Crystal record: In3BiTe4 (I4/mmm)

The starting structure is a calculated one from the Alexandria database (agm006052288).

Structure relaxed by r2SCAN in the program VASP. Also run on that structure: the hybrid HSE06 (VASP) and RPA@r2SCAN (VASP). Relaxed separately: PBEsol (VASP).

Computing times, on virtual CPUs of a shared AMD EPYC server
Method | k-points | One run
r2SCAN (VASP) | 8×8×8 | not given
r2SCAN (GPAW) | 8×8×8 | 16 min on 8 CPUs
PBEsol (VASP) | 8×8×8 | not given
TM (VASP) | 8×8×8 | not given
HSE06 (VASP) | 6×6×6 | not given
RPA@r2SCAN (VASP) | n/a | not given
One run is the wall time to compute the 8-atom cell from scratch, at fixed geometry with those k-points, plus any analysis of its bands, orbitals and charges, which differs between methods. HSE06 (VASP) takes its exact exchange from every second k-point along each axis. The RPA's time for a cell covers about twenty starts of its program, on the primitive cell and several k-meshes, which count as one run.

The RPA's numerical error is about 5 meV per atom in a crystal with a clear gap and 15 in one without, or at times three times that, so it doesn't resolve smaller differences. HSE06 tends to make a metal's bands too wide and its moments too large, so a GGA is often nearer to measurement. The density of states is a broadened average over interpolated bands, and can be 20% or more from the value at the Fermi level itself.

data_In3BiTe4
_symmetry_space_group_name_H-M 'I4/mmm'
_symmetry_Int_Tables_number 139
_cell_length_a 6.306
_cell_length_b 6.306
_cell_length_c 12.746
_cell_angle_alpha 90
_cell_angle_beta 90
_cell_angle_gamma 90
loop_
_atom_site_label
_atom_site_fract_x
_atom_site_fract_y
_atom_site_fract_z
In1 0 0 0.5
In2 0 0.5 0.25
Te1 0 0.5 0
Te2 0 0 0.2492
Bi1 0 0 0

Property | r2SCAN | HSE06 | PBEsol | RPA@r2SCAN
Formation energy (eV/atom) | −0.320 | n/a | −0.242 | −0.284
Volume per atom (Å³) | 31.68 | n/a | 30.56 | n/a
Density of states at E_F (states/eV per atom) | 0.50 | 0.36 | 0.55 | n/a

It has no band gap in r2SCAN, and the states at the Fermi level are mainly Te p and In s. It has none in HSE06 either. With 10×10×10 k-points in place of 8×8×8, r2SCAN gives a density of states at E_F of 0.54 states/eV per atom.

At 0 K, the machine-learned potential PET-MAD-S 1.6 finds no imaginary vibration in a supercell of 64 atoms.